Relaxed structures from a DFT study of Zn on Sn's site in SnO (P4/nmm)

They can include metastable forms and reference structures, such as a clean host or a free molecule. Learned potentials proposed many of the starting structures, and made any amorphous part.

A periodic cell (O24Sn23Zn), relaxed in r2SCAN+rVV10:
48
Lattice="7.5891 -3.7946 4.7668 3.7946 7.5891 -4.7668 -3.7946 7.5891 4.7668" pbc="T T T"
Sn 2.866 2.847 -1.15
Sn 2.858 6.673 -1.129
Sn 6.618 6.67 -1.124
Sn 2.844 10.415 -1.124
O 0.967 2.862 -0.029
O 4.753 2.855 0.014
O 8.519 2.855 0.039
O 10.419 4.748 0.01
O 2.872 4.761 -0.019
O 6.638 4.772 -0.002
O 0.965 6.639 0.008
O 0.942 10.445 0.017
O 4.738 10.425 0.036
O 2.865 12.316 0.007
O 4.735 6.661 0.051
O 2.843 8.546 0.057
O 6.632 8.543 0.064
Zn 0.961 0.951 0.606
Sn 0.97 4.718 1.145
Sn 4.728 0.951 1.161
Sn 4.751 4.748 1.163
Sn 8.551 4.763 1.172
Sn 0.936 8.538 1.178
Sn 4.74 8.55 1.217
Sn 0.952 12.366 1.161
Sn 6.633 -0.946 3.624
Sn 2.815 2.801 3.614
Sn 6.654 2.84 3.609
Sn -0.935 6.63 3.618
Sn 2.842 6.642 3.617
Sn 6.633 6.642 3.636
Sn 2.847 10.439 3.63
Sn 6.615 10.433 3.644
O 4.728 2.83 4.731
O 2.842 4.706 4.728
O -2.847 6.626 4.743
O -0.919 8.533 4.747
O 4.725 -0.921 4.77
O 6.656 0.952 4.773
O 6.634 4.733 4.774
O 0.963 6.633 4.779
O 4.729 6.63 4.789
O 2.846 8.538 4.777
O 6.622 8.538 4.791
Sn 4.758 0.965 5.929
Sn 0.967 4.74 5.925
Sn 4.73 4.722 5.904
Sn 4.728 8.536 5.942

A periodic cell (O24Sn23Zn, charge -2), relaxed in r2SCAN+rVV10:
48
Lattice="7.5891 -3.7946 4.7668 3.7946 7.5891 -4.7668 -3.7946 7.5891 4.7668" pbc="T T T"
Sn 2.88 6.665 -1.21
Sn 6.616 6.671 -1.23
Sn 2.89 10.406 -1.233
Sn 2.8 2.834 -1.12
O 8.531 2.823 0.035
O 0.945 2.893 -0.011
O 4.746 2.866 0.026
O 6.659 4.738 0.015
O 10.421 4.733 -0.003
O 2.868 4.756 0.038
O 0.934 6.649 0.001
O 4.757 6.639 -0.021
O 2.843 8.538 -0.021
O 0.949 10.439 -0.008
O 0.953 14.177 -0.008
Sn 0.955 4.72 1.142
Sn 8.586 4.76 1.14
Sn 0.954 8.546 1.136
Sn 4.76 8.544 1.121
Sn 0.98 12.357 1.147
Zn 0.976 0.963 1.198
Sn 4.667 0.951 1.152
Sn 4.756 4.756 1.164
Sn 2.798 2.789 3.512
Sn 6.678 -0.996 3.646
Sn 6.632 2.841 3.619
Sn 2.822 6.642 3.629
Sn -0.999 6.661 3.639
Sn 6.64 6.666 3.637
Sn 2.845 10.441 3.65
Sn 6.679 10.459 3.672
O 2.86 0.947 4.733
O 0.962 2.845 4.741
O -0.928 8.543 4.725
O 4.756 -0.936 4.777
O 6.623 0.962 4.769
O 4.747 2.851 4.771
O -0.918 4.735 4.781
O 2.842 4.758 4.759
O 6.63 4.757 4.763
O 0.941 6.633 4.785
O 4.726 6.646 4.772
O 2.816 8.536 4.788
O 6.619 8.525 4.823
Sn 4.75 0.946 5.921
Sn 0.95 4.74 5.926
Sn 4.712 4.728 5.909
Sn 4.728 8.538 5.957

A periodic cell (O24Sn23Zn, charge -1, atomic moments summing to 0.5 μB), relaxed in r2SCAN+rVV10:
48
Lattice="7.5891 -3.7946 4.7668 3.7946 7.5891 -4.7668 -3.7946 7.5891 4.7668" pbc="T T T"
Sn 2.861 6.663 -1.165
Sn 6.62 6.664 -1.175
Sn 2.863 10.417 -1.17
Sn 2.823 2.833 -1.134
O 8.527 2.845 0.03
O 0.954 2.865 -0.005
O 4.744 2.857 0.015
O 10.429 4.737 0.01
O 2.864 4.754 0.007
O 6.648 4.755 0.002
O 0.95 6.645 0.006
O 4.744 6.65 0.012
O 2.845 8.543 0.016
O 6.644 8.536 0.013
O 0.944 10.447 0.001
O 4.748 10.432 0.008
O 0.948 14.209 -0.006
Zn 0.963 0.951 0.925
Sn 0.96 4.719 1.149
Sn 4.7 0.95 1.156
Sn 4.754 4.751 1.158
Sn 8.569 4.761 1.156
Sn 0.944 8.546 1.156
Sn 4.753 8.546 1.17
Sn 0.965 12.364 1.157
Sn 6.663 -0.98 3.633
Sn 2.813 2.802 3.573
Sn 6.644 2.838 3.613
Sn 2.836 6.644 3.619
Sn -0.973 6.652 3.628
Sn 6.634 6.657 3.632
Sn 2.844 10.438 3.635
Sn 6.653 10.451 3.654
O 4.735 2.838 4.749
O 2.846 4.729 4.738
O -0.932 8.536 4.746
O 4.741 -0.934 4.764
O 6.643 0.949 4.768
O -0.927 4.735 4.775
O 6.632 4.746 4.764
O 0.952 6.635 4.774
O 4.729 6.642 4.783
O 2.835 8.539 4.782
O 6.624 8.539 4.802
Sn 4.755 0.95 5.921
Sn 0.959 4.745 5.92
Sn 4.722 4.727 5.908
Sn 4.731 8.544 5.947

A periodic cell (O50Sn49Zn), relaxed in r2SCAN+rVV10:
100
Lattice="0 -11.3837 4.7668 -7.5891 3.7946 9.5336 -11.3837 3.7946 -4.7668" pbc="T T T"
Sn -12.322 -0.949 -1.159
Sn -8.539 -0.948 -1.154
Sn -12.303 2.87 -1.146
Sn -8.561 2.871 -1.142
O -10.431 -4.725 -0.021
O -12.333 -2.84 0.006
O -8.53 -2.839 0.006
O -4.744 -2.842 0.015
O -10.432 -0.954 0.004
O -2.851 -0.952 0.017
O -6.645 -0.939 0.01
O -12.315 0.967 -0.018
O -8.546 0.969 -0.017
O -4.74 0.959 0.011
O -14.213 2.851 -0.027
O -10.432 2.856 0.048
Zn -10.434 -6.644 0.583
Sn -14.219 0.959 1.143
Sn -6.644 0.964 1.146
Sn -6.666 -6.644 1.157
Sn -10.431 -2.872 1.157
Sn -6.64 -2.839 1.158
Sn -2.849 -2.848 1.167
Sn -10.431 0.939 1.161
Sn -2.82 0.954 1.162
Sn -14.238 4.736 1.157
Sn -4.736 -8.536 3.614
Sn -0.957 -8.528 3.62
Sn -12.31 -4.774 3.622
Sn -8.566 -4.773 3.629
Sn -4.736 -4.742 3.611
Sn -12.332 -0.953 3.603
Sn -8.543 -0.951 3.603
Sn -4.748 -0.95 3.608
Sn -16.128 2.844 3.627
Sn -12.33 2.845 3.62
Sn -8.538 2.849 3.62
O -6.653 -8.524 4.748
O -14.214 -4.76 4.748
O -6.655 -4.751 4.742
O -12.324 -2.868 4.745
O -8.551 -2.866 4.744
O -18.024 6.617 4.744
O -0.969 -10.436 4.75
O -2.847 -8.528 4.777
O -12.325 -6.645 4.816
O -8.546 -6.643 4.818
O -4.734 -6.633 4.77
O -10.44 -4.759 4.814
O -2.833 -4.736 4.769
O -4.741 -2.845 4.769
O -14.22 -0.955 4.77
O -10.437 -0.951 4.761
O -6.651 -0.956 4.764
O -16.123 0.947 4.778
O -12.328 0.945 4.765
O -8.539 0.947 4.763
O -4.749 0.941 4.765
O -14.223 2.843 4.775
O -10.433 2.844 4.773
O -6.641 2.845 4.769
O -16.117 4.735 4.78
O -12.329 4.737 4.78
Sn -6.632 -6.635 5.922
Sn -2.841 -6.632 5.926
Sn -14.22 -2.859 5.91
Sn -6.649 -2.855 5.904
Sn -10.436 -2.843 5.92
Sn -14.221 0.945 5.926
Sn -10.434 0.945 5.923
Sn -6.645 0.944 5.921
Sn -14.225 4.737 5.931
Sn -18.02 4.771 5.931
Sn -10.435 -6.643 5.985
Sn -4.744 -8.544 8.376
Sn -16.112 -4.759 8.389
Sn -12.332 -4.745 8.398
Sn -8.537 -4.742 8.393
Sn -4.739 -4.742 8.389
Sn -12.336 -0.95 8.397
Sn -16.111 -0.939 8.39
Sn -8.534 -0.946 8.394
Sn -8.551 2.833 8.388
Sn -12.331 2.852 8.397
O -8.536 -6.639 9.547
O -4.737 -6.648 9.533
O -14.221 -4.756 9.546
O -10.434 -4.742 9.546
O -6.636 -4.744 9.541
O -16.105 -2.851 9.513
O -12.338 -2.848 9.545
O -8.536 -2.845 9.544
O -10.437 -0.947 9.544
O -6.639 -0.942 9.549
O -14.225 -0.942 9.55
O -8.545 0.945 9.551
Sn -10.433 -6.643 10.7
Sn -6.634 -6.643 10.688
Sn -10.439 -2.845 10.697
Sn -6.637 -2.841 10.699

A periodic cell (O24Sn23Zn), relaxed in HSE06:
48
Lattice="7.5891 -3.7946 4.7668 3.7946 7.5891 -4.7668 -3.7946 7.5891 4.7668" pbc="T T T"
Sn 2.863 2.846 -1.14
Sn 2.861 6.671 -1.106
Sn 6.62 6.67 -1.106
Sn 2.849 10.416 -1.104
O 0.968 2.872 -0.025
O 4.751 2.853 0.015
O 8.519 2.855 0.036
O 2.87 4.76 -0.021
O 6.632 4.775 -0.004
O 10.411 4.751 0.007
O 0.965 6.643 -0.001
O 0.945 10.44 0.006
O 4.74 10.421 0.043
O 0.95 14.205 -0.019
O 4.738 6.663 0.055
O 2.845 8.547 0.057
O 6.63 8.543 0.065
Zn 0.962 0.951 0.573
Sn 4.732 0.947 1.148
Sn 0.967 4.727 1.128
Sn 4.747 4.748 1.146
Sn 8.548 4.763 1.149
Sn 0.953 12.356 1.142
Sn 0.936 8.538 1.16
Sn 4.741 8.548 1.212
Sn 6.638 -0.942 3.638
Sn 2.818 2.807 3.639
Sn 6.652 2.839 3.623
Sn -0.934 6.632 3.636
Sn 2.843 6.642 3.631
Sn 2.846 10.44 3.648
Sn 6.632 6.644 3.652
Sn 6.62 10.432 3.66
O 4.729 2.829 4.737
O 2.84 4.708 4.736
O -0.909 8.534 4.749
O 4.726 -0.919 4.764
O 6.652 0.954 4.774
O -0.932 4.725 4.765
O 6.633 4.733 4.772
O 0.966 6.63 4.778
O 4.728 6.627 4.79
O 2.846 8.537 4.775
O 6.621 8.537 4.792
Sn 4.754 0.962 5.916
Sn 0.958 4.739 5.908
Sn 4.731 4.722 5.894
Sn 4.727 8.536 5.924

A periodic cell (O24Sn23Zn, charge -1, net moment 1 μB), relaxed in HSE06:
48
Lattice="7.5891 -3.7946 4.7668 3.7946 7.5891 -4.7668 -3.7946 7.5891 4.7668" pbc="T T T"
Sn 2.865 6.663 -1.153
Sn 6.623 6.662 -1.159
Sn 2.864 10.417 -1.158
Sn 2.821 2.829 -1.114
O 8.527 2.843 0.031
O 0.956 2.873 -0.006
O 4.747 2.858 0.016
O 10.417 4.74 0.006
O 2.864 4.755 0.005
O 6.644 4.753 0.004
O 0.951 6.646 0.004
O 4.745 6.649 0.01
O 2.842 8.543 0.012
O 6.641 8.537 0.009
O 0.946 10.443 0
O 4.748 10.429 0.005
O 0.95 14.198 -0.004
Zn 0.96 0.951 0.917
Sn 4.699 0.95 1.139
Sn 0.961 4.719 1.131
Sn 4.749 4.75 1.139
Sn 8.568 4.762 1.138
Sn 0.944 8.543 1.138
Sn 4.749 8.544 1.149
Sn 0.964 12.361 1.142
Sn 2.816 2.808 3.591
Sn 6.647 2.839 3.633
Sn 2.834 6.644 3.64
Sn 6.639 6.655 3.649
Sn 6.669 -0.978 3.656
Sn -0.976 6.657 3.651
Sn 2.845 10.441 3.653
Sn 6.66 10.454 3.673
O 2.843 4.734 4.745
O -0.924 8.537 4.748
O 4.743 -0.932 4.768
O 6.643 0.954 4.772
O 4.74 2.838 4.75
O -0.929 4.733 4.774
O 6.634 4.747 4.764
O 0.953 6.633 4.778
O 4.731 6.64 4.778
O 2.833 8.54 4.779
O 6.623 8.536 4.802
Sn 4.753 0.952 5.901
Sn 0.953 4.742 5.903
Sn 4.725 4.727 5.887
Sn 4.729 8.539 5.926

A periodic cell (O24Sn23Zn, charge -2), relaxed in HSE06:
48
Lattice="7.5891 -3.7946 4.7668 3.7946 7.5891 -4.7668 -3.7946 7.5891 4.7668" pbc="T T T"
Sn 2.881 6.662 -1.195
Sn 6.62 6.673 -1.212
Sn 2.891 10.406 -1.212
Sn 2.797 2.83 -1.11
O 8.529 2.82 0.038
O 0.941 2.915 -0.024
O 4.747 2.868 0.028
O 6.662 4.729 0.012
O 10.395 4.728 -0.019
O 2.87 4.753 0.04
O 4.76 6.642 -0.031
O 0.928 6.655 0.004
O 2.844 8.535 -0.024
O 0.939 10.44 -0.009
O 0.95 14.157 -0.017
Sn 4.674 0.952 1.133
Sn 0.957 4.73 1.125
Sn 4.76 4.756 1.142
Sn 8.578 4.763 1.127
Sn 4.762 8.54 1.103
Sn 0.949 8.55 1.12
Sn 0.982 12.348 1.132
Zn 0.969 0.969 1.239
Sn 2.793 2.783 3.53
Sn 6.631 2.84 3.64
Sn 2.822 6.64 3.648
Sn 6.638 6.668 3.646
Sn 6.673 -1 3.657
Sn -0.999 6.665 3.654
Sn 2.845 10.437 3.666
Sn 6.679 10.458 3.676
O 2.863 0.947 4.73
O 0.962 2.841 4.737
O -0.911 8.544 4.721
O 4.762 -0.933 4.79
O 6.626 0.962 4.771
O 4.754 2.854 4.778
O -0.915 4.738 4.786
O 2.843 4.765 4.765
O 6.629 4.762 4.758
O 0.942 6.634 4.792
O 4.726 6.648 4.77
O 2.817 8.533 4.791
O 6.62 8.522 4.821
Sn 4.755 0.949 5.904
Sn 0.953 4.741 5.908
Sn 4.713 4.729 5.889
Sn 4.732 8.535 5.938

A periodic cell (O24Sn23Zn), relaxed in DD-RSH-CAM:
48
Lattice="7.5891 -3.7946 4.7668 3.7946 7.5891 -4.7668 -3.7946 7.5891 4.7668" pbc="T T T"
Sn 2.862 2.846 -1.12
Sn 2.86 6.669 -1.086
Sn 6.621 6.669 -1.087
Sn 2.849 10.416 -1.084
O 0.968 2.875 -0.028
O 4.751 2.854 0.014
O 8.519 2.854 0.035
O 2.871 4.761 -0.02
O 6.632 4.775 -0.003
O 10.409 4.751 0.003
O 0.966 6.643 -0.003
O 0.945 10.44 0.005
O 4.741 10.421 0.044
O 0.95 14.203 -0.022
O 4.739 6.663 0.055
O 2.846 8.546 0.057
O 6.629 8.544 0.064
Zn 0.962 0.951 0.562
Sn 4.729 0.947 1.128
Sn 0.966 4.726 1.107
Sn 4.748 4.748 1.129
Sn 8.551 4.763 1.129
Sn 0.937 8.538 1.142
Sn 0.953 12.357 1.122
Sn 4.742 8.548 1.196
Sn 6.651 2.84 3.64
Sn 2.842 6.642 3.648
Sn 6.638 -0.942 3.658
Sn 2.819 2.809 3.658
Sn -0.935 6.633 3.657
Sn 6.632 6.643 3.67
Sn 2.845 10.439 3.666
Sn 6.621 10.432 3.681
O 4.728 2.83 4.738
O 2.84 4.708 4.737
O -0.906 8.535 4.746
O 4.725 -0.918 4.765
O 6.65 0.955 4.773
O -0.931 4.724 4.766
O 6.632 4.733 4.773
O 0.967 6.629 4.777
O 4.728 6.627 4.79
O 2.846 8.537 4.776
O 6.62 8.537 4.792
Sn 4.753 0.962 5.897
Sn 0.958 4.739 5.89
Sn 4.731 4.723 5.877
Sn 4.726 8.536 5.906

A periodic cell (O24Sn23Zn, charge -1, net moment 1 μB), relaxed in DD-RSH-CAM:
48
Lattice="7.5891 -3.7946 4.7668 3.7946 7.5891 -4.7668 -3.7946 7.5891 4.7668" pbc="T T T"
Sn 2.822 2.829 -1.095
Sn 2.864 6.661 -1.131
Sn 6.624 6.66 -1.137
Sn 2.863 10.418 -1.137
O 8.526 2.843 0.031
O 0.956 2.881 -0.011
O 4.748 2.858 0.016
O 10.408 4.74 0.001
O 2.865 4.755 0.007
O 6.643 4.752 0.005
O 0.951 6.647 0.003
O 4.746 6.648 0.011
O 2.842 8.543 0.013
O 6.641 8.537 0.009
O 0.945 10.441 0
O 4.748 10.43 0.007
O 0.95 14.189 -0.008
Zn 0.959 0.951 0.878
Sn 4.702 0.95 1.123
Sn 0.961 4.722 1.113
Sn 4.749 4.749 1.122
Sn 8.566 4.761 1.122
Sn 0.943 8.543 1.119
Sn 4.75 8.544 1.132
Sn 0.964 12.358 1.125
Sn 2.817 2.809 3.612
Sn 6.646 2.839 3.649
Sn 6.668 -0.977 3.675
Sn 2.834 6.645 3.657
Sn -0.976 6.656 3.67
Sn 6.638 6.654 3.667
Sn 2.845 10.44 3.67
Sn 6.659 10.453 3.692
O 2.843 4.736 4.747
O -0.916 8.537 4.744
O 4.743 -0.932 4.77
O 6.642 0.956 4.772
O 4.741 2.839 4.752
O -0.929 4.734 4.775
O 6.633 4.747 4.764
O 0.955 6.634 4.779
O 4.731 6.64 4.778
O 2.834 8.54 4.779
O 6.623 8.534 4.801
Sn 4.753 0.952 5.884
Sn 0.953 4.743 5.886
Sn 4.724 4.728 5.87
Sn 4.73 8.54 5.908

A periodic cell (O24Sn23Zn, charge -2), relaxed in DD-RSH-CAM:
48
Lattice="7.5891 -3.7946 4.7668 3.7946 7.5891 -4.7668 -3.7946 7.5891 4.7668" pbc="T T T"
Sn 2.879 6.661 -1.173
Sn 6.622 6.671 -1.19
Sn 2.889 10.41 -1.191
Sn 2.801 2.831 -1.093
O 8.528 2.819 0.038
O 0.942 2.919 -0.029
O 4.75 2.867 0.03
O 6.661 4.728 0.015
O 10.389 4.729 -0.026
O 2.869 4.753 0.041
O 4.761 6.641 -0.026
O 0.928 6.654 0.005
O 2.843 8.537 -0.022
O 0.939 10.439 -0.008
O 0.949 14.152 -0.024
Sn 4.676 0.952 1.119
Sn 0.956 4.73 1.109
Sn 4.758 4.754 1.128
Sn 8.578 4.761 1.109
Sn 0.948 8.549 1.103
Sn 4.762 8.542 1.091
Sn 0.98 12.348 1.115
Zn 0.966 0.966 1.167
Sn 2.798 2.787 3.551
Sn 6.672 -0.996 3.671
Sn 6.631 2.84 3.656
Sn 2.824 6.641 3.666
Sn -0.997 6.663 3.67
Sn 6.637 6.667 3.666
Sn 2.846 10.436 3.685
Sn 6.676 10.456 3.692
O 2.862 0.948 4.733
O 0.963 2.843 4.741
O -0.905 8.544 4.718
O 4.763 -0.933 4.79
O 6.624 0.964 4.772
O 4.756 2.854 4.78
O -0.915 4.739 4.789
O 2.844 4.767 4.767
O 6.628 4.761 4.759
O 0.945 6.634 4.792
O 4.726 6.647 4.772
O 2.818 8.533 4.792
O 6.618 8.521 4.821
Sn 4.756 0.948 5.89
Sn 0.952 4.744 5.894
Sn 4.712 4.729 5.876
Sn 4.732 8.536 5.922
